Relaxed structures: Sc2ZnO4

In Sc2ZnO4, one Sc atom in 8 was replaced by Ga, In or Pb. All runs used one cell of 28 atoms, in which the atoms and the lattice relaxed.

Sc2ZnO4 (Fd-3m), relaxed in vdW-DF3-opt1 (Quantum ESPRESSO):
{"group": "Fd-3m", "origin": 2, "cell": {"a": 8.707}, "sites": [["O", "32e", 0.0088, 0.0088, 0.2412], ["Sc", "16c", 0, 0, 0], ["Zn", "8b", 0.125, 0.125, 0.625]]}

Sc2ZnO4 (Fd-3m), relaxed in r2SCAN+rVV10 (our DFT code):
{"group": "Fd-3m", "origin": 2, "cell": {"a": 8.704}, "sites": [["O", "32e", 0.0086, 0.0086, 0.2414], ["Sc", "16c", 0, 0, 0], ["Zn", "8b", 0.125, 0.125, 0.625]]}

Ga substituting for Sc in Sc2ZnO4 (Fd-3m), 1 in 8, relaxed in r2SCAN (our DFT code):
{"group": "P2/m", "cell": {"a": 6.118, "b": 6.161, "c": 8.67, "beta": 90.62}, "sites": [["Ga", "1g", 0.5, 0, 0.5], ["O", "2m", 0.0219, 0, 0.259], ["O", "2m", 0.4899, 0, 0.2682], ["O", "2n", 0.0206, 0.5, 0.2444], ["O", "2n", 0.4853, 0.5, 0.2411], ["O", "4o", 0.2506, 0.2659, 0.0093], ["O", "4o", 0.2589, 0.2271, 0.4944], ["Sc", "1b", 0, 0.5, 0], ["Sc", "1c", 0, 0, 0.5], ["Sc", "1e", 0.5, 0.5, 0], ["Sc", "4o", 0.2559, 0.2494, 0.2528], ["Zn", "2m", 0.2482, 0, 0.8724], ["Zn", "2n", 0.2504, 0.5, 0.6236]]}

Ga substituting for Sc in Sc2ZnO4 (Fd-3m), 1 in 8, relaxed in PBEsol (our DFT code):
{"group": "P2/m", "cell": {"a": 6.099, "b": 6.141, "c": 8.643, "beta": 90.61}, "sites": [["Ga", "1g", 0.5, 0, 0.5], ["O", "2m", 0.0221, 0, 0.259], ["O", "2m", 0.4897, 0, 0.267], ["O", "2n", 0.0208, 0.5, 0.244], ["O", "2n", 0.4851, 0.5, 0.2409], ["O", "4o", 0.2505, 0.2661, 0.0094], ["O", "4o", 0.2578, 0.2278, 0.4943], ["Sc", "1b", 0, 0.5, 0], ["Sc", "1c", 0, 0, 0.5], ["Sc", "1e", 0.5, 0.5, 0], ["Sc", "4o", 0.2557, 0.2496, 0.2526], ["Zn", "2m", 0.2479, 0, 0.8727], ["Zn", "2n", 0.2502, 0.5, 0.6239]]}

Ga substituting for Sc in Sc2ZnO4 (Fd-3m), 1 in 8, relaxed in r2SCAN+rVV10 (our DFT code):
{"group": "P2/m", "cell": {"a": 6.102, "b": 6.145, "c": 8.647, "beta": 90.63}, "sites": [["Ga", "1g", 0.5, 0, 0.5], ["O", "2m", 0.0217, 0, 0.2589], ["O", "2m", 0.4904, 0, 0.268], ["O", "2n", 0.0204, 0.5, 0.2446], ["O", "2n", 0.4857, 0.5, 0.2412], ["O", "4o", 0.2506, 0.2655, 0.0092], ["O", "4o", 0.259, 0.2273, 0.4946], ["Sc", "1b", 0, 0.5, 0], ["Sc", "1c", 0, 0, 0.5], ["Sc", "1e", 0.5, 0.5, 0], ["Sc", "4o", 0.256, 0.2494, 0.2528], ["Zn", "2m", 0.2483, 0, 0.8725], ["Zn", "2n", 0.2501, 0.5, 0.6234]]}

Ga substituting for Sc in Sc2ZnO4 (Fd-3m), 1 in 8, relaxed in HSE06 (our DFT code):
{"group": "P2/m", "cell": {"a": 6.123, "b": 6.167, "c": 8.679, "beta": 90.63}, "sites": [["Ga", "1g", 0.5, 0, 0.5], ["O", "2m", 0.023, 0, 0.2597], ["O", "2m", 0.4888, 0, 0.2684], ["O", "2n", 0.0218, 0.5, 0.2437], ["O", "2n", 0.4842, 0.5, 0.2406], ["O", "4o", 0.2506, 0.2671, 0.0099], ["O", "4o", 0.2586, 0.2263, 0.4938], ["Sc", "1b", 0, 0.5, 0], ["Sc", "1c", 0, 0, 0.5], ["Sc", "1e", 0.5, 0.5, 0], ["Sc", "4o", 0.2559, 0.2494, 0.2529], ["Zn", "2m", 0.2479, 0, 0.8725], ["Zn", "2n", 0.2505, 0.5, 0.6239]]}

In substituting for Sc in Sc2ZnO4 (Fd-3m), 1 in 8, relaxed in r2SCAN (our DFT code):
{"group": "P2/m", "cell": {"a": 6.185, "b": 6.192, "c": 8.752, "beta": 90.1}, "sites": [["In", "1g", 0.5, 0, 0.5], ["O", "2m", 0.0185, 0, 0.2589], ["O", "2m", 0.4821, 0, 0.2515], ["O", "2n", 0.0184, 0.5, 0.2398], ["O", "2n", 0.4823, 0.5, 0.2408], ["O", "4o", 0.2434, 0.2383, 0.4908], ["O", "4o", 0.2495, 0.2684, 0.0089], ["Sc", "1b", 0, 0.5, 0], ["Sc", "1c", 0, 0, 0.5], ["Sc", "1e", 0.5, 0.5, 0], ["Sc", "4o", 0.2496, 0.2506, 0.2492], ["Zn", "2m", 0.2484, 0, 0.8769], ["Zn", "2n", 0.2487, 0.5, 0.627]]}

In substituting for Sc in Sc2ZnO4 (Fd-3m), 1 in 8, relaxed in PBEsol (our DFT code):
{"group": "P2/m", "cell": {"a": 6.163, "b": 6.172, "c": 8.722, "beta": 90.13}, "sites": [["In", "1g", 0.5, 0, 0.5], ["O", "2m", 0.0188, 0, 0.259], ["O", "2m", 0.482, 0, 0.2504], ["O", "2n", 0.0187, 0.5, 0.2396], ["O", "2n", 0.4822, 0.5, 0.2407], ["O", "4o", 0.2423, 0.2392, 0.4907], ["O", "4o", 0.2494, 0.2686, 0.009], ["Sc", "1b", 0, 0.5, 0], ["Sc", "1c", 0, 0, 0.5], ["Sc", "1e", 0.5, 0.5, 0], ["Sc", "4o", 0.2496, 0.2507, 0.2491], ["Zn", "2m", 0.2479, 0, 0.8771], ["Zn", "2n", 0.2486, 0.5, 0.6275]]}

In substituting for Sc in Sc2ZnO4 (Fd-3m), 1 in 8, relaxed in vdW-DF3-opt1 (Quantum ESPRESSO):
{"group": "P2/m", "cell": {"a": 6.172, "b": 6.181, "c": 8.735, "beta": 90.11}, "sites": [["In", "1g", 0.5, 0, 0.5], ["O", "2m", 0.0187, 0, 0.259], ["O", "2m", 0.4817, 0, 0.2507], ["O", "2n", 0.0186, 0.5, 0.2396], ["O", "2n", 0.482, 0.5, 0.2406], ["O", "4o", 0.2425, 0.2388, 0.4906], ["O", "4o", 0.2495, 0.2687, 0.009], ["Sc", "1b", 0, 0.5, 0], ["Sc", "1c", 0, 0, 0.5], ["Sc", "1e", 0.5, 0.5, 0], ["Sc", "4o", 0.2495, 0.2506, 0.2492], ["Zn", "2m", 0.248, 0, 0.877], ["Zn", "2n", 0.2488, 0.5, 0.6274]]}

In substituting for Sc in Sc2ZnO4 (Fd-3m), 1 in 8, relaxed in r2SCAN+rVV10 (our DFT code):
{"group": "P2/m", "cell": {"a": 6.168, "b": 6.176, "c": 8.728, "beta": 90.11}, "sites": [["In", "1g", 0.5, 0, 0.5], ["O", "2m", 0.0182, 0, 0.2588], ["O", "2m", 0.4825, 0, 0.2513], ["O", "2n", 0.0181, 0.5, 0.24], ["O", "2n", 0.4826, 0.5, 0.241], ["O", "4o", 0.2434, 0.2387, 0.491], ["O", "4o", 0.2495, 0.2681, 0.0088], ["Sc", "1b", 0, 0.5, 0], ["Sc", "1c", 0, 0, 0.5], ["Sc", "1e", 0.5, 0.5, 0], ["Sc", "4o", 0.2496, 0.2506, 0.2493], ["Zn", "2m", 0.2482, 0, 0.8769], ["Zn", "2n", 0.2486, 0.5, 0.6271]]}

In substituting for Sc in Sc2ZnO4 (Fd-3m), 1 in 8, relaxed in HSE06 (our DFT code):
{"group": "P2/m", "cell": {"a": 6.19, "b": 6.197, "c": 8.76, "beta": 90.1}, "sites": [["In", "1g", 0.5, 0, 0.5], ["O", "2m", 0.0196, 0, 0.2595], ["O", "2m", 0.481, 0, 0.2523], ["O", "2n", 0.0195, 0.5, 0.2392], ["O", "2n", 0.4812, 0.5, 0.2403], ["O", "4o", 0.2436, 0.237, 0.4903], ["O", "4o", 0.2495, 0.2695, 0.0095], ["Sc", "1b", 0, 0.5, 0], ["Sc", "1c", 0, 0, 0.5], ["Sc", "1e", 0.5, 0.5, 0], ["Sc", "4o", 0.2496, 0.2506, 0.2492], ["Zn", "2m", 0.2486, 0, 0.8768], ["Zn", "2n", 0.2485, 0.5, 0.6268]]}

Pb substituting for Sc in Sc2ZnO4 (Fd-3m), 1 in 8, spin-polarized, relaxed in r2SCAN (our DFT code):
{"group": "P2/m", "cell": {"a": 6.246, "b": 6.22, "c": 8.824, "beta": 90.33}, "sites": [["O", "2m", 0.0261, 0, 0.2355], ["O", "2m", 0.4842, 0, 0.2587], ["O", "2n", 0.0198, 0.5, 0.2406], ["O", "2n", 0.483, 0.5, 0.2359], ["O", "4o", 0.2516, 0.2708, 0.0085], ["O", "4o", 0.2715, 0.2482, 0.488], ["Pb", "1c", 0, 0, 0.5], ["Sc", "1b", 0, 0.5, 0], ["Sc", "1e", 0.5, 0.5, 0], ["Sc", "1g", 0.5, 0, 0.5], ["Sc", "4o", 0.2552, 0.2511, 0.2462], ["Zn", "2m", 0.2505, 0, 0.8811], ["Zn", "2n", 0.2541, 0.5, 0.6301]]}

Pb substituting for Sc in Sc2ZnO4 (Fd-3m), 1 in 8, spin-polarized, relaxed in PBEsol (our DFT code):
{"group": "P2/m", "cell": {"a": 6.223, "b": 6.198, "c": 8.791, "beta": 90.3}, "sites": [["O", "2m", 0.0264, 0, 0.2347], ["O", "2m", 0.484, 0, 0.2588], ["O", "2n", 0.02, 0.5, 0.2405], ["O", "2n", 0.4828, 0.5, 0.2358], ["O", "4o", 0.2516, 0.271, 0.0085], ["O", "4o", 0.2724, 0.2488, 0.4879], ["Pb", "1c", 0, 0, 0.5], ["Sc", "1b", 0, 0.5, 0], ["Sc", "1e", 0.5, 0.5, 0], ["Sc", "1g", 0.5, 0, 0.5], ["Sc", "4o", 0.2553, 0.2511, 0.2461], ["Zn", "2m", 0.2509, 0, 0.8812], ["Zn", "2n", 0.2536, 0.5, 0.6306]]}

Pb substituting for Sc in Sc2ZnO4 (Fd-3m), 1 in 8, spin-polarized, relaxed in r2SCAN+rVV10 (our DFT code):
{"group": "P2/m", "cell": {"a": 6.228, "b": 6.202, "c": 8.798, "beta": 90.32}, "sites": [["O", "2m", 0.0258, 0, 0.2354], ["O", "2m", 0.4847, 0, 0.2586], ["O", "2n", 0.0195, 0.5, 0.2409], ["O", "2n", 0.4834, 0.5, 0.2361], ["O", "4o", 0.2515, 0.2705, 0.0083], ["O", "4o", 0.2715, 0.2486, 0.4881], ["Pb", "1c", 0, 0, 0.5], ["Sc", "1b", 0, 0.5, 0], ["Sc", "1e", 0.5, 0.5, 0], ["Sc", "1g", 0.5, 0, 0.5], ["Sc", "4o", 0.2551, 0.2511, 0.2463], ["Zn", "2m", 0.2509, 0, 0.881], ["Zn", "2n", 0.2536, 0.5, 0.6304]]}
